Trigonal Sc2TiInO6 from first principles

Sc2TiInO6 was derived from Sc2TiBiO6 (R3; itself made from BiFeO3 by substitution) by replacing Bi by In.

VASP relaxed the cell in r2SCAN, with PBE PAW potentials (O, Sc_sv, Ti_sv, In_d), a 520 eV cutoff, Gaussian smearing of 0.1 eV. A copy was also relaxed with PBEsol (VASP) and the machine-learned potential MACE-MPA-0.

Computing times, on virtual CPUs of a shared Intel Xeon server
Method | k-points | One run
r2SCAN (VASP) | 7×7×7 | 4.5 min on 6 CPUs
PBEsol (VASP) | 7×7×7 | 4.7 min on 2 CPUs
MACE-MPA-0 | n/a | under 1 s on 1 CPU
One run is the wall time to compute the 10-atom cell from scratch, at fixed geometry with those k-points, plus any analysis of its bands, orbitals and charges, which differs between methods.

r2SCAN tends to overstate a metal's moments. r2SCAN often misses the gap of magnetic compounds like this one. The density of states is a broadened average over interpolated bands, and can be 20% or more from the value at the Fermi level itself. The spins were started parallel, and another order may lie lower.

The crystal is trigonal (R3). Its primitive cell in extended XYZ format, in Å:
10
Lattice="2.6677 1.5402 4.7804 -2.6677 1.5402 4.7804 0 -3.0804 4.7804" pbc="T T T"
O -1.934 0.177 6.409
O 1.12 1.586 6.409
O 0.814 -1.764 6.409
O -0.787 1.453 8.855
O 1.652 -0.045 8.855
O -0.865 -1.408 8.855
Sc 0 0 3.203
Sc 0 0 10.294
Ti 0 0 0.191
In 0 0 7.262

At 0 K, MACE-MPA-0 finds no imaginary vibration in a supercell of 80 atoms.

Property | Method and value
Formation energy (eV/atom) | r2SCAN gives −3.140, PBEsol gives −2.928, MACE-MPA-0 gives −3.013
Spin moment per atom (μB) | r2SCAN gives 0.10, PBEsol gives 0.10
Volume per atom (Å³) | r2SCAN gives 11.79, PBEsol gives 11.63, MACE-MPA-0 gives 11.94
Bulk modulus (GPa) | MACE-MPA-0 gives 156
Density of states at E_F (states/eV per atom) | r2SCAN gives 0.35, PBEsol gives 0.42

It has no band gap in r2SCAN, and the states at the Fermi level are mainly Ti d.